NbMoS2Se2 (P3m1)

NbMoS2Se2 was built from WMoS2Se2 (P3m1; itself made from WSe2 by substitution) by replacing W by Nb.

Our DFT code relaxed the cell in PBE+D3(BJ), with our DFT code's soft PAW datasets, plane waves to 420 eV, Gaussian smearing of 0.1 eV. A copy was also relaxed with rev-vdW-DF2 (VASP).

Computing times, on virtual CPUs of a shared Intel Xeon (Granite Rapids) server
Method | k-points | One run
PBE+D3(BJ) (our DFT code) | 14×14×3 | 89 s on 1 CPU
rev-vdW-DF2 (VASP) | 14×14×3 | not given
SCAN (VASP) | 14×14×3 | not given
One run is the wall time to compute the 6-atom cell from scratch, at fixed geometry with those k-points, plus any analysis of its bands, orbitals and charges, which differs between methods.

The density of states is a broadened average over interpolated bands, and can be 20% or more from the value at the Fermi level itself. The formation energy's elemental references include the S8 molecule.

The crystal is trigonal (P3m1). Its primitive cell in POSCAR format:
NbMoS2Se2
1.0
1.644 -2.8474 0
1.644 2.8474 0
0 0 12.3185
S Se Mo Nb
2 2 1 1
Direct
0 0 0.382
0.6667 0.3333 0.6138
0.6667 0.3333 0.8815
0 0 0.1235
0.6667 0.3333 0.2602
0 0 0.7391

Property | PBE+D3(BJ) | rev-vdW-DF2
Formation energy (eV/atom) | −0.912 | −0.917
Volume per atom (Å³) | 19.22 | 19.94
Bulk modulus (GPa) | 56 | n/a
Density of states at E_F (states/eV per atom) | 0.50 | 0.51
Shear modulus (GPa) | 30 | n/a

It has no band gap in PBE+D3(BJ), and the states at the Fermi level are mainly Nb d. The tight-binding model GFN1-xTB disagrees on the density of states at E_F, giving 1.00 states/eV per atom.